Relaxed structures: Al4Te2SeS

One point defect at a time was put into Al4Te2SeS: Se-on-S antisite; Al vacancy (site 1 of 4). The perfect cell has 32 atoms. Its lattice was held, and the atoms relaxed.

A neutral Se-on-S antisite in Al4Te2SeS (P3m1), 32-atom cell, relaxed in PBE+D3(BJ) (VASP):
{"group": "P3m1", "cell": {"a": 7.72, "c": 16.464}, "sites": [["Al", "1b", "1/3", "2/3", 0.0764], ["Al", "1b", "1/3", "2/3", 0.922], ["Al", "1c", "2/3", "1/3", 0.4265], ["Al", "1c", "2/3", "1/3", 0.582], ["Al", "3d", 0.168, 0.3361, 0.4263], ["Al", "3d", 0.1709, 0.3418, 0.5814], ["Al", "3d", 0.3332, 0.1666, 0.0754], ["Al", "3d", 0.3334, 0.1667, 0.9207], ["S", "3d", 0.0001, 0.5, 0.6377], ["Se", "1a", 0, 0, 0.361], ["Se", "1a", 0, 0, 0.6453], ["Se", "3d", 0.5005, 0.001, 0.3583], ["Te", "1c", "2/3", "1/3", 0.1594], ["Te", "1c", "2/3", "1/3", 0.8364], ["Te", "3d", 0.1663, 0.3326, 0.1599], ["Te", "3d", 0.1673, 0.3345, 0.8372]]}

A neutral Al vacancy (site 1 of 4) in Al4Te2SeS (P3m1), 32-atom cell, spin-polarized, relaxed in PBE+D3(BJ) (VASP):
31
Lattice="-3.8598 6.6853 0 -3.8598 -6.6853 0 0 0 16.464" pbc="T T T"
Al -5.379 -3.093 1.001
Al -1.987 -3.254 1.302
Al -3.823 -0.075 1.302
Te -1.483 1.085 1.794
Te -3.673 4.878 1.794
Te -5.652 1.206 2.622
Te -3.779 -2.169 2.905
Se -3.855 -4.449 5.948
Se -5.792 -1.095 5.948
Se -1.911 -1.091 5.944
Se -3.843 2.251 5.884
Al -3.852 -2.211 7.044
Al -5.76 1.144 7.035
Al -1.939 1.144 7.049
Al -3.85 4.453 7.049
Al -3.855 -2.213 9.605
Al -5.767 1.14 9.602
Al -1.943 1.135 9.614
Al -3.859 4.455 9.614
S -3.854 -4.455 10.501
S -5.796 -1.091 10.501
S -1.919 -1.095 10.5
S -3.857 2.243 10.573
Te -3.943 -2.263 13.447
Te -2.056 0.945 14.045
Te -4.081 4.452 14.045
Te -6.206 0.887 14.446
Al -5.773 -3.32 14.986
Al -2.288 -3.312 15.24
Al -4.024 -0.306 15.24
Al -0.395 -0.215 15.963
